Relaxed structures: SrSnZr2O6

In SrSnZr2O6 at 4 GPa, every Zr atom was replaced by Ti or Nb. Each began in the structure of SrSnZr2O6, and the atoms and the lattice relaxed at 4 GPa within its symmetry.

SrSnZr2O6 (R3), at 4 GPa, relaxed in r2SCAN (VASP):
{"group": "R3", "cell": {"a": 5.715, "c": 14.95}, "sites": [["O", "9b", 0.0219, 0.586, 0.9217], ["O", "9b", 0.0998, 0.3574, 0.4171], ["Sn", "3a", 0, 0, 0.8616], ["Sr", "3a", 0, 0, 0.1256], ["Zr", "3a", 0, 0, 0.3491], ["Zr", "3a", 0, 0, 0.6471]]}

SrSnTi2O6 (R3), at 4 GPa, relaxed in r2SCAN (VASP):
{"group": "R3", "cell": {"a": 5.185, "c": 17.569}, "sites": [["O", "9b", 0.0038, 0.3818, 0.9423], ["O", "9b", 0.0391, 0.6999, 0.3997], ["Sn", "3a", 0, 0, 0.1154], ["Sr", "3a", 0, 0, 0.8623], ["Ti", "3a", 0, 0, 0.3361], ["Ti", "3a", 0, 0, 0.6603]]}

SrSnTi2O6 (R3), at 4 GPa, relaxed in PBEsol (VASP):
{"group": "R3", "cell": {"a": 5.193, "c": 16.993}, "sites": [["O", "9b", 0.0056, 0.3899, 0.939], ["O", "9b", 0.0445, 0.7048, 0.4016], ["Sn", "3a", 0, 0, 0.1191], ["Sr", "3a", 0, 0, 0.8624], ["Ti", "3a", 0, 0, 0.3385], ["Ti", "3a", 0, 0, 0.658]]}

SrSnNb2O6 (R3m), at 4 GPa, relaxed in r2SCAN (VASP):
{"group": "R3m", "cell": {"a": 5.344, "c": 16.779}, "sites": [["Nb", "3a", 0, 0, 0.3363], ["Nb", "3a", 0, 0, 0.6599], ["O", "9b", 0.0064, 0.5032, 0.9197], ["O", "9b", 0.1693, 0.3387, 0.4046], ["Sn", "3a", 0, 0, 0.9032], ["Sr", "3a", 0, 0, 0.1277]]}

SrSnNb2O6 (R3m), at 4 GPa, relaxed in PBEsol (VASP):
{"group": "R3m", "cell": {"a": 5.309, "c": 16.438}, "sites": [["Nb", "3a", 0, 0, 0.3397], ["Nb", "3a", 0, 0, 0.6635], ["O", "9b", 0.0063, 0.5031, 0.926], ["O", "9b", 0.1699, 0.3399, 0.4151], ["Sn", "3a", 0, 0, 0.1], ["Sr", "3a", 0, 0, 0.8735]]}
